Relaxed structures: LaZn

In LaZn, every La atom was replaced by Cu or Y. Each began in the structure of LaZn, and the atoms and the lattice relaxed within its symmetry.

LaZn (Pm-3m), relaxed in RPBE (VASP):
{"group": "Pm-3m", "cell": {"a": 3.812}, "sites": [["La", "1a", 0, 0, 0], ["Zn", "1b", 0.5, 0.5, 0.5]]}

YZn (Pm-3m), held on the lattice of LaZn, relaxed in PBE (GPAW):
{"group": "Pm-3m", "cell": {"a": 3.763}, "sites": [["Y", "1a", 0, 0, 0], ["Zn", "1b", 0.5, 0.5, 0.5]]}

YZn (Pm-3m), held on the lattice of LaZn, relaxed in r2SCAN (VASP):
{"group": "Pm-3m", "cell": {"a": 3.754}, "sites": [["Y", "1a", 0, 0, 0], ["Zn", "1b", 0.5, 0.5, 0.5]]}
